Relaxed structures: CaRuRhAs2

Films of CaRuRhAs2 with (100) faces were cut to different thicknesses. Each has the bulk's composition, and bare surfaces. The in-plane lattice was held at the bulk's, and all atoms relaxed.

CaRuRhAs2 (I-4m2), relaxed in r2SCAN (VASP):
{"group": "I-4m2", "cell": {"a": 4.079, "c": 11.185}, "sites": [["As", "4e", 0, 0, 0.3675], ["Ca", "2a", 0, 0, 0], ["Rh", "2c", 0, 0.5, 0.25], ["Ru", "2d", 0, 0.5, 0.75]]}

CaRuRhAs2 (I-4m2), relaxed in PBEsol (VASP):
{"group": "I-4m2", "cell": {"a": 4.091, "c": 10.587}, "sites": [["As", "4e", 0, 0, 0.373], ["Ca", "2a", 0, 0, 0], ["Rh", "2c", 0, 0.5, 0.25], ["Ru", "2d", 0, 0.5, 0.75]]}

The (100) surface of CaRuRhAs2 (I-4m2), 4.1 Å film, relaxed in r2SCAN (VASP):
10
Lattice="4.0791 0 0 0 11.1847 0 0 0 15.0477" pbc="T T F"
As 2.04 9.164 5.744
As 2.04 2.096 6.329
Ru 0 8.142 6.37
Rh 0 3.079 6.96
Ca 0 11.073 7.379
Ca 2.04 5.48 7.668
Rh 2.04 8.671 8.088
Ru 2.04 2.55 8.678
As 0 7.688 8.719
As 0 3.572 9.304

The (100) surface of CaRuRhAs2 (I-4m2), 4.1 Å film, relaxed in PBEsol (VASP):
10
Lattice="4.091 0 0 0 10.5846 0 0 0 15.0477" pbc="T T F"
As 2.046 8.926 5.966
As 2.046 1.734 6.323
Ru 0 7.854 6.473
Rh 0 2.762 6.829
Ca 2.046 5.185 7.163
Ca 0 10.478 7.884
Rh 2.046 8.054 8.219
Ru 2.046 2.561 8.575
As 0 7.026 8.725
As 0 3.634 9.082

The (100) surface of CaRuRhAs2 (I-4m2), 6.1 Å film, relaxed in r2SCAN (VASP):
15
Lattice="4.0791 0 0 0 11.1847 0 0 0 17.0954" pbc="T T F"
As 2.04 9.734 6.382
As 2.04 1.406 6.476
Rh 0 2.591 6.634
Ru 0 8.537 6.591
Ca 2.04 5.664 6.712
Ru 2.04 2.715 8.548
As 0 4.022 8.548
As 0 7.208 8.548
Rh 2.04 8.518 8.548
Ca 0 11.149 8.548
Ca 2.04 5.664 10.384
Rh 0 2.591 10.461
Ru 0 8.537 10.504
As 2.04 1.406 10.62
As 2.04 9.734 10.713

The (100) surface of CaRuRhAs2 (I-4m2), 6.1 Å film, relaxed in PBEsol (VASP):
15
Lattice="4.091 0 0 0 10.5846 0 0 0 17.0954" pbc="T T F"
As 2.046 9.209 6.341
As 2.046 1.334 6.432
Rh 0 2.492 6.634
Ca 2.046 5.347 6.627
Ru 0 8.057 6.598
Ru 2.046 2.593 8.548
As 0 3.875 8.548
As 0 6.748 8.548
Rh 2.046 8.029 8.548
Ca 0 10.552 8.548
Rh 0 2.492 10.462
Ca 2.046 5.347 10.468
Ru 0 8.057 10.497
As 2.046 1.334 10.663
As 2.046 9.209 10.754

The (100) surface of CaRuRhAs2 (I-4m2), 8.2 Å film, relaxed in r2SCAN (VASP):
20
Lattice="4.0791 0 0 0 11.1847 0 0 0 19.1431" pbc="T T F"
As 2.04 9.145 5.641
Ru 0 8.019 6.06
Ca 2.04 5.238 6.628
As 2.04 2.037 6.922
Rh 0 3.126 7.319
Ca 0 10.984 7.388
Rh 2.04 8.347 7.964
As 0 7.091 8.25
Ru 2.04 3.131 9.175
As 0 4.399 9.351
As 2.04 9.991 9.792
Ru 0 8.723 9.968
As 2.04 1.499 10.894
Rh 0 2.755 11.179
Ca 2.04 5.391 11.755
Rh 2.04 8.718 11.824
As 0 7.629 12.221
Ca 0 10.83 12.515
Ru 2.04 2.426 13.083
As 0 3.552 13.502

The (100) surface of CaRuRhAs2 (I-4m2), 8.2 Å film, relaxed in PBEsol (VASP):
20
Lattice="4.091 0 0 0 10.5846 0 0 0 19.1431" pbc="T T F"
As 2.046 8.741 5.976
Ca 2.046 5.146 6.398
Ru 0 7.661 6.426
As 2.046 1.811 6.454
Rh 0 2.888 6.851
Ca 0 10.508 7.831
Rh 2.046 7.903 8.347
As 0 6.655 8.546
Ru 2.046 2.831 8.73
As 0 4.07 8.891
As 2.046 9.363 10.253
Ru 0 8.123 10.413
As 2.046 1.363 10.597
Rh 0 2.611 10.796
Ca 2.046 5.215 11.312
Rh 2.046 8.18 12.292
Ru 2.046 2.369 12.717
As 0 7.104 12.689
Ca 0 10.438 12.745
As 0 3.449 13.167
